Relaxed structures: Co2AuSn

One point defect at a time was put into strained Co2AuSn: Co vacancy (site 1 of 2); Sn vacancy; Sn-on-Au antisite. The perfect cell has 32 atoms. Its lattice was held, and the atoms relaxed.

A neutral Co vacancy (site 1 of 2) in Co2AuSn (Pmmm), under +1% of biaxial strain in the (100) plane ({110} on the underlying tetragonal axes), 32-atom cell, spin-polarized, relaxed in PBEsol:
{"group": "Fmmm", "cell": {"a": 8.066, "b": 14.223, "c": 15.826}, "sites": [["Au", "16k", 0.25, 0.1273, 0.25], ["Au", "16o", 0.2483, 0.1211, 0], ["Co", "4b", 0, 0, 0.5], ["Co", "8c", 0, 0.25, 0.25], ["Co", "8h", 0, 0.2467, 0], ["Co", "8i", 0, 0, 0.246], ["Co", "16j", 0.25, 0.25, 0.1233], ["Co", "16n", 0.238, 0, 0.3709], ["Sn", "16m", 0, 0.1216, 0.1228], ["Sn", "16m", 0, 0.1274, 0.3752]]}

A neutral Co vacancy (site 1 of 2) in Co2AuSn (Pmmm), under +1% of biaxial strain in the (100) plane ({110} on the underlying tetragonal axes), 32-atom cell, spin-polarized, relaxed in r2SCAN (doubtful):
{"group": "Fmmm", "cell": {"a": 8.066, "b": 14.223, "c": 16.346}, "sites": [["Au", "16k", 0.25, 0.1397, 0.25], ["Au", "16o", 0.2363, 0.1022, 0], ["Co", "4b", 0, 0, 0.5], ["Co", "8c", 0, 0.25, 0.25], ["Co", "8h", 0, 0.249, 0.5], ["Co", "8i", 0, 0, 0.2468], ["Co", "16j", 0.25, 0.25, 0.1003], ["Co", "16n", 0.2418, 0, 0.3563], ["Sn", "16m", 0, 0.1215, 0.1233], ["Sn", "16m", 0, 0.1255, 0.3755]]}

A neutral Sn vacancy in Co2AuSn (Pmmm), under +1% of biaxial strain in the (100) plane ({110} on the underlying tetragonal axes), 32-atom cell, spin-polarized, relaxed in PBEsol:
{"group": "Fmmm", "cell": {"a": 8.066, "b": 14.223, "c": 15.826}, "sites": [["Au", "16j", 0.25, 0.25, 0.1253], ["Au", "16n", 0.2419, 0, 0.1201], ["Co", "16k", 0.25, 0.1228, 0.25], ["Co", "16m", 0, 0.1212, 0.1083], ["Co", "16m", 0, 0.1228, 0.3698], ["Co", "16o", 0.2247, 0.1233, 0], ["Sn", "4b", 0, 0, 0.5], ["Sn", "8c", 0, 0.25, 0.25], ["Sn", "8h", 0, 0.2363, 0.5], ["Sn", "8i", 0, 0, 0.2471]]}

A neutral Sn-on-Au antisite in Co2AuSn (Pmmm), under +1% of biaxial strain in the (100) plane ({110} on the underlying tetragonal axes), 32-atom cell, spin-polarized, relaxed in PBEsol:
{"group": "Fmmm", "cell": {"a": 8.066, "b": 14.223, "c": 15.826}, "sites": [["Au", "4a", 0, 0, 0], ["Au", "8c", 0, 0.25, 0.25], ["Au", "8h", 0, 0.2494, 0], ["Au", "8i", 0, 0, 0.2532], ["Co", "16k", 0.25, 0.1271, 0.25], ["Co", "16m", 0, 0.1227, 0.3772], ["Co", "16m", 0, 0.1263, 0.1255], ["Co", "16o", 0.2474, 0.1219, 0.5], ["Sn", "4b", 0, 0, 0.5], ["Sn", "16j", 0.25, 0.25, 0.124], ["Sn", "16n", 0.2402, 0, 0.1292]]}

A neutral Sn-on-Au antisite in Co2AuSn (Pmmm), under +1% of biaxial strain in the (100) plane ({110} on the underlying tetragonal axes), 32-atom cell, spin-polarized, relaxed in r2SCAN (doubtful):
{"group": "Fmmm", "cell": {"a": 8.066, "b": 14.223, "c": 16.346}, "sites": [["Au", "4a", 0, 0, 0], ["Au", "8c", 0, 0.25, 0.25], ["Au", "8h", 0, 0.2477, 0], ["Au", "8i", 0, 0, 0.2526], ["Co", "16k", 0.25, 0.1301, 0.25], ["Co", "16m", 0, 0.1241, 0.3759], ["Co", "16m", 0, 0.1262, 0.1267], ["Co", "16o", 0.247, 0.1188, 0.5], ["Sn", "4b", 0, 0, 0.5], ["Sn", "16j", 0.25, 0.25, 0.1216], ["Sn", "16n", 0.2432, 0, 0.1306]]}
